Relaxed structures: Al2B3N4P

In Al2B3N4P, every Al atom was replaced by Ga or In. Each began in the structure of Al2B3N4P, and the atoms and the lattice relaxed within its symmetry.

In2B3N4P (Imm2), relaxed in PBEsol (CP2K):
{"group": "Imm2", "cell": {"a": 3.008, "b": 3.014, "c": 23.188}, "sites": [["B", "2a", 0, 0, 0.4123], ["B", "2a", 0, 0, 0.8098], ["B", "2a", 0, 0, 0.9848], ["In", "2a", 0, 0, 0.2098], ["In", "2a", 0, 0, 0.5832], ["N", "2b", 0, 0.5, 0.018], ["N", "2b", 0, 0.5, 0.2756], ["N", "2b", 0, 0.5, 0.4489], ["N", "2b", 0, 0.5, 0.6465], ["P", "2b", 0, 0.5, 0.8612]]}

Ga2B3N4P (Imm2), held on the lattice of Al2B3N4P, relaxed in PBE (VASP):
{"group": "Imm2", "cell": {"a": 2.908, "b": 2.915, "c": 20.996}, "sites": [["B", "2a", 0, 0, 0.4138], ["B", "2a", 0, 0, 0.8007], ["B", "2a", 0, 0, 0.9928], ["Ga", "2a", 0, 0, 0.2037], ["Ga", "2a", 0, 0, 0.589], ["N", "2b", 0, 0.5, 0.0307], ["N", "2b", 0, 0.5, 0.262], ["N", "2b", 0, 0.5, 0.4538], ["N", "2b", 0, 0.5, 0.6463], ["P", "2b", 0, 0.5, 0.8573]]}
